Crystal record: Si3Se2O4 (C2)

This crystal was derived from SiO2 (P6222) by replacing 33.3% of the O by Se in an ordered pattern.

We optimised the atoms and lattice with plane-wave PBE in our DFT code, keeping the symmetry. We then ran the hybrid HSE06@PBE (GPAW) and SCAN (VASP) on the result. For comparison we relaxed it with the machine-learned potential MACE-MPA-0.

Computing times, on virtual CPUs of a shared Intel Xeon (Granite Rapids) server
Method | k-points | One run
PBE (our DFT code) | 6×6×5 | 86 s on 1 CPU
SCAN (VASP) | 6×6×5 | not given
HSE06@PBE (GPAW) | 3×3×3 | not given
MACE-MPA-0 | n/a | under 1 s on 1 CPU
One run is the wall time to compute the 9-atom cell from scratch, at fixed geometry with those k-points, plus any analysis of its bands, orbitals and charges, which differs between methods.

The crystal is monoclinic (C2). Its primitive cell in fractional coordinates:
a, b, c = 5.851, 5.851, 5.921 Å; α, β, γ = 91.35°, 91.35°, 126.19°
Se 0.7046 0.835 0.4239
Se 0.165 0.2954 0.9094
O 0.8248 0.5809 0.8076
O 0.7213 0.2787 0.1667
O 0.4191 0.1752 0.5257
O 0.1877 0.8123 0.1667
Si 0.5269 0.4731 0.6667
Si 0.4791 0.0286 0.3203
Si 0.9714 0.5209 0.013

Band gap (eV): PBE gives 2.51, HSE06@PBE gives 3.63, SCAN gives 3.03
Formation energy (eV/atom): PBE gives −1.846, MACE-MPA-0 gives −1.902
Volume per atom (Å³): PBE gives 18.15, MACE-MPA-0 gives 18.17
Bulk modulus (GPa): MACE-MPA-0 gives 69
Harmonic-mean electron mass (m_e): PBE gives 0.455
Harmonic-mean hole mass (m_e): PBE gives 1.36

In PBE the gap is indirect; the valence edge is mainly Se p; the conduction edge is mainly Si s and Se p. Local-orbital WC in the program SIESTA disagrees on the harmonic-mean electron mass, giving 0.573 m_e.

At 0 K, MACE-MPA-0 finds no imaginary vibration in a supercell of 72 atoms.